Relaxed structures: Hf3ZrO8

In Hf3ZrO8, one Hf atom in 6 (site 2 of 2) was replaced by Si, Nb or Ta. All runs used one cell of 24 atoms, in which the atoms and the lattice relaxed.

Si substituting for Hf (site 2 of 2) in Hf3ZrO8 (Pmm2), 1 in 6, relaxed in PBE (VASP):
{"group": "Amm2", "cell": {"a": 7.224, "b": 7.035, "c": 10.521}, "sites": [["Hf", "2b", 0.5, 0, 0.9915], ["Hf", "8f", 0.2479, 0.2488, 0.2537], ["O", "4c", 0.2061, 0, 0.6613], ["O", "4c", 0.2376, 0, 0.9039], ["O", "4c", 0.2935, 0, 0.1545], ["O", "4c", 0.297, 0, 0.4089], ["O", "4d", 0, 0.2139, 0.3581], ["O", "4d", 0, 0.2292, 0.1113], ["O", "4e", 0.5, 0.1989, 0.8254], ["O", "4e", 0.5, 0.2081, 0.5701], ["Si", "2b", 0.5, 0, 0.4914], ["Zr", "2a", 0, 0, 0], ["Zr", "2a", 0, 0, 0.5152]]}

Nb substituting for Hf (site 2 of 2) in Hf3ZrO8 (Pmm2), 1 in 6, spin-polarized, relaxed in PBE (VASP):
{"group": "Amm2", "cell": {"a": 7.196, "b": 7.191, "c": 10.468}, "sites": [["Hf", "2b", 0.5, 0, 0.9977], ["Hf", "8f", 0.2507, 0.2495, 0.7501], ["Nb", "2b", 0.5, 0, 0.5008], ["O", "4c", 0.2379, 0, 0.6532], ["O", "4c", 0.2455, 0, 0.9018], ["O", "4c", 0.2589, 0, 0.4037], ["O", "4c", 0.2654, 0, 0.1533], ["O", "4d", 0, 0.2377, 0.3475], ["O", "4d", 0, 0.2443, 0.1001], ["O", "4e", 0.5, 0.2339, 0.8457], ["O", "4e", 0.5, 0.2428, 0.5944], ["Zr", "2a", 0, 0, 0], ["Zr", "2a", 0, 0, 0.5017]]}

Ta substituting for Hf (site 2 of 2) in Hf3ZrO8 (Pmm2), 1 in 6, spin-polarized, relaxed in PBE (VASP):
{"group": "Amm2", "cell": {"a": 7.205, "b": 7.191, "c": 10.458}, "sites": [["Hf", "2b", 0.5, 0, 0.9987], ["Hf", "8f", 0.2504, 0.2493, 0.75], ["O", "4c", 0.2392, 0, 0.6529], ["O", "4c", 0.2466, 0, 0.9017], ["O", "4c", 0.2577, 0, 0.4042], ["O", "4c", 0.2652, 0, 0.1536], ["O", "4d", 0, 0.2391, 0.3476], ["O", "4d", 0, 0.2442, 0.1004], ["O", "4e", 0.5, 0.2374, 0.8462], ["O", "4e", 0.5, 0.2427, 0.5939], ["Ta", "2b", 0.5, 0, 0.4986], ["Zr", "2a", 0, 0, 0.5019], ["Zr", "2a", 0, 0, 0.9996]]}
